Relaxed structures: Sc4HfRu

Films of Sc4HfRu with (110) faces were cut to different thicknesses. Each has the bulk's composition, and bare surfaces. Indices refer to the conventional cell of the ordered crystal (P4/mmm). The in-plane lattice was held at the bulk's, and all atoms relaxed.

The (110) surface of Sc4HfRu (P4/mmm), 4.5 Å film, relaxed in r2SCAN:
12
Lattice="12.5802 0 0 0 4.5734 0 0 0 15.2538" pbc="T T F"
Sc 4.797 2.287 6.509
Sc 7.783 2.287 6.509
Sc 2.209 0 6.57
Sc 10.372 0 6.57
Ru 6.29 0 6.653
Hf 0 2.287 6.718
Hf 0 0 8.536
Ru 6.29 2.287 8.601
Sc 4.797 0 8.744
Sc 7.783 0 8.744
Sc 2.209 2.287 8.684
Sc 10.372 2.287 8.684

The (110) surface of Sc4HfRu (P4/mmm), 4.5 Å film, relaxed in PBEsol:
12
Lattice="12.3872 0 0 0 4.5133 0 0 0 15.2538" pbc="T T F"
Sc 4.705 2.257 6.514
Sc 7.682 2.257 6.514
Sc 2.171 0 6.571
Sc 10.216 0 6.571
Ru 6.194 0 6.668
Hf 0 2.257 6.719
Hf 0 0 8.535
Ru 6.194 2.257 8.586
Sc 4.705 0 8.739
Sc 7.682 0 8.739
Sc 2.171 2.257 8.682
Sc 10.216 2.257 8.682

The (110) surface of Sc4HfRu (P4/mmm), 6.8 Å film, relaxed in r2SCAN:
18
Lattice="12.5802 0 0 0 4.5734 0 0 0 17.5076" pbc="T T F"
Sc 2.155 0 6.532
Sc 10.425 0 6.532
Sc 4.808 2.287 6.459
Sc 7.772 2.287 6.459
Ru 6.29 0 6.614
Hf 0 2.287 6.856
Hf 0 0 8.754
Sc 4.776 0 8.754
Sc 7.804 0 8.754
Sc 2.284 2.287 8.754
Ru 6.29 2.287 8.754
Sc 10.296 2.287 8.754
Hf 0 2.287 10.652
Ru 6.29 0 10.894
Sc 2.155 0 10.976
Sc 10.425 0 10.976
Sc 4.808 2.287 11.049
Sc 7.772 2.287 11.049

The (110) surface of Sc4HfRu (P4/mmm), 6.8 Å film, relaxed in PBEsol:
18
Lattice="12.3872 0 0 0 4.5133 0 0 0 17.5076" pbc="T T F"
Sc 4.722 2.257 6.472
Sc 7.666 2.257 6.472
Sc 2.127 0 6.554
Ru 6.194 0 6.641
Sc 10.26 0 6.554
Hf 0 2.257 6.855
Hf 0 0 8.754
Sc 4.677 0 8.754
Sc 7.711 0 8.754
Sc 2.245 2.257 8.754
Ru 6.194 2.257 8.754
Sc 10.142 2.257 8.754
Hf 0 2.257 10.652
Ru 6.194 0 10.867
Sc 2.127 0 10.953
Sc 10.26 0 10.953
Sc 4.722 2.257 11.035
Sc 7.666 2.257 11.035

The (110) surface of Sc4HfRu (P4/mmm), 9.0 Å film, relaxed in r2SCAN:
24
Lattice="12.5802 0 0 0 4.5734 0 0 0 19.7615" pbc="T T F"
Sc 2.141 0 6.496
Sc 10.439 0 6.496
Sc 4.808 2.287 6.454
Sc 7.772 2.287 6.454
Ru 6.29 0 6.616
Hf 0 2.287 6.738
Hf 0 0 8.677
Sc 4.768 0 8.716
Sc 7.812 0 8.716
Sc 2.239 2.287 8.661
Ru 6.29 2.287 8.732
Sc 10.341 2.287 8.661
Ru 6.29 0 11.029
Sc 4.768 2.287 11.045
Sc 7.812 2.287 11.045
Sc 2.239 0 11.1
Sc 10.341 0 11.1
Hf 0 2.287 11.084
Hf 0 0 13.023
Ru 6.29 2.287 13.146
Sc 4.808 0 13.308
Sc 7.772 0 13.308
Sc 2.141 2.287 13.265
Sc 10.439 2.287 13.265

The (110) surface of Sc4HfRu (P4/mmm), 9.0 Å film, relaxed in PBEsol:
24
Lattice="12.3872 0 0 0 4.5133 0 0 0 19.7615" pbc="T T F"
Sc 2.115 0 6.539
Sc 10.272 0 6.539
Sc 4.717 2.257 6.487
Sc 7.67 2.257 6.487
Ru 6.194 0 6.652
Hf 0 2.257 6.784
Hf 0 0 8.709
Sc 4.672 0 8.726
Sc 7.715 0 8.726
Sc 2.205 2.257 8.687
Ru 6.194 2.257 8.743
Sc 10.183 2.257 8.687
Ru 6.194 0 11.019
Sc 4.672 2.257 11.036
Sc 7.715 2.257 11.036
Sc 2.205 0 11.075
Sc 10.183 0 11.075
Hf 0 2.257 11.052
Hf 0 0 12.977
Ru 6.194 2.257 13.109
Sc 2.115 2.257 13.223
Sc 10.272 2.257 13.223
Sc 4.717 0 13.274
Sc 7.67 0 13.274
